Relaxed structures: ZnSCl

In ZnSCl, every S atom was replaced by Se or Te. Each began in the structure of ZnSCl, and the atoms and the lattice relaxed within its symmetry.

ZnSCl (P21/m), unstable to distortion according to a learned potential, relaxed in r2SCAN+D3(BJ) (VASP):
{"group": "P2_1/m", "cell": {"a": 3.746, "b": 4.658, "c": 6.517, "beta": 98.64}, "sites": [["Cl", "2e", 0.1784, 0.75, 0.8917], ["S", "2e", 0.4971, 0.75, 0.4549], ["Zn", "2e", 0.0534, 0.25, 0.7676]]}

ZnSCl (P21/m), unstable to distortion according to a learned potential, relaxed in PBE+D3(BJ) (VASP):
{"group": "P2_1/m", "cell": {"a": 3.762, "b": 4.663, "c": 6.53, "beta": 98.34}, "sites": [["Cl", "2e", 0.1812, 0.75, 0.8914], ["S", "2e", 0.4984, 0.75, 0.456], ["Zn", "2e", 0.0489, 0.25, 0.7669]]}

ZnSCl (P21/m), unstable to distortion according to a learned potential, relaxed in LDA (CP2K):
{"group": "P2_1/m", "cell": {"a": 3.702, "b": 4.622, "c": 6.393, "beta": 98.09}, "sites": [["Cl", "2e", 0.1796, 0.75, 0.8908], ["S", "2e", 0.4975, 0.75, 0.4549], ["Zn", "2e", 0.049, 0.25, 0.769]]}

ZnSeCl (P21/m), unstable to distortion according to a learned potential, relaxed in r2SCAN+D3(BJ) (VASP):
{"group": "P2_1/m", "cell": {"a": 3.899, "b": 5.085, "c": 6.554, "beta": 94.71}, "sites": [["Cl", "2e", 0.1181, 0.75, 0.8805], ["Se", "2e", 0.4999, 0.25, 0.5543], ["Zn", "2e", 0.0306, 0.25, 0.7843]]}

ZnSeCl (P21/m), unstable to distortion according to a learned potential, relaxed in PBE+D3(BJ) (VASP):
{"group": "P2_1/m", "cell": {"a": 3.917, "b": 5.098, "c": 6.565, "beta": 94.86}, "sites": [["Cl", "2e", 0.1239, 0.75, 0.8803], ["Se", "2e", 0.4995, 0.75, 0.4469], ["Zn", "2e", 0.0325, 0.25, 0.7847]]}

ZnSeCl (P21/m), unstable to distortion according to a learned potential, relaxed in LDA (CP2K):
{"group": "P2_1/m", "cell": {"a": 3.91, "b": 5.063, "c": 6.42, "beta": 92.11}, "sites": [["Cl", "2e", 0.0497, 0.75, 0.8644], ["Se", "2e", 0.4997, 0.75, 0.4442], ["Zn", "2e", 0.0131, 0.25, 0.7831]]}

ZnTeCl (started in P21/m), unstable to distortion according to a learned potential, relaxed in PBE+D3(BJ) (VASP) (doubtful: it relaxed to a cell whose proportions differ from the given one's by over 8%):
{"group": "Pmma", "cell": {"a": 5.698, "b": 4.257, "c": 6.652}, "sites": [["Cl", "2f", 0.25, 0.5, 0.1357], ["Te", "2e", 0.25, 0, 0.5625], ["Zn", "2f", 0.25, 0.5, 0.7975]]}

ZnTeCl (P21/m), unstable to distortion according to a learned potential, relaxed in LDA (CP2K):
{"group": "P2_1/m", "cell": {"a": 4.225, "b": 5.633, "c": 6.543, "beta": 90.01}, "sites": [["Cl", "2e", 0.0002, 0.25, 0.8621], ["Te", "2e", 0.5, 0.25, 0.4349], ["Zn", "2e", 0.0001, 0.75, 0.7988]]}

ZnSeCl (P21/m), held on the lattice of ZnSCl, relaxed in r2SCAN+D3(BJ) (VASP):
{"group": "P2_1/m", "cell": {"a": 3.744, "b": 4.672, "c": 6.509, "beta": 98.48}, "sites": [["Cl", "2e", 0.1871, 0.75, 0.893], ["Se", "2e", 0.4987, 0.75, 0.4491], ["Zn", "2e", 0.0566, 0.25, 0.7869]]}

ZnSeCl (P21/m), held on the lattice of ZnSCl, relaxed in PBE+D3(BJ) (VASP):
{"group": "P2_1/m", "cell": {"a": 3.76, "b": 4.676, "c": 6.521, "beta": 98.15}, "sites": [["Cl", "2e", 0.1913, 0.75, 0.8925], ["Se", "2e", 0.5, 0.25, 0.5505], ["Zn", "2e", 0.0528, 0.25, 0.787]]}

ZnSeCl (P21/m), held on the lattice of ZnSCl, relaxed in LDA (CP2K):
{"group": "P2_1/m", "cell": {"a": 3.7, "b": 4.636, "c": 6.384, "beta": 97.95}, "sites": [["Cl", "2e", 0.1897, 0.75, 0.8922], ["Se", "2e", 0.4903, 0.75, 0.4491], ["Zn", "2e", 0.0633, 0.25, 0.7893]]}
